Trigonal In2Ga3As3Sb2 from first principles

The starting structure is that of GaAs (F-43m), with 2/5 of the As replaced by Sb and 2/5 of the Ga replaced by In in one ordered arrangement.

Structure relaxed by LDA in the program VASP. Relaxed separately: the machine-learned potential SevenNet-l3i5.

Computing times, on virtual CPUs of a shared server
Method | k-points | One run
LDA (VASP) | 7×7×7 | 3.1 min on 2 CPUs
SevenNet-l3i5 | n/a | under 1 s on 1 CPU
One run is the wall time to compute the 10-atom cell from scratch, at fixed geometry with those k-points, plus any analysis of its bands, orbitals and charges, which differs between methods.

Formation energy (eV/atom): LDA gives −0.124, SevenNet-l3i5 gives −0.173
Bulk modulus (GPa): SevenNet-l3i5 gives 44

At 0 K, LDA finds no imaginary vibration at the zone centre.

data_In2Ga3As3Sb2
_symmetry_space_group_name_H-M 'R3m'
_symmetry_Int_Tables_number 160
_cell_length_a 4.204
_cell_length_b 4.204
_cell_length_c 52.061
_cell_angle_alpha 90
_cell_angle_beta 90
_cell_angle_gamma 120
loop_
_atom_site_label
_atom_site_fract_x
_atom_site_fract_y
_atom_site_fract_z
Ga1 0 0 0.8046
Ga2 0 0 0.1983
Ga3 0 0 0.592
As1 0 0 0.4577
As2 0 0 0.8515
As3 0 0 0.2453
In1 0 0 0.9987
In2 0 0 0.4079
Sb1 0 0 0.0515
Sb2 0 0 0.6425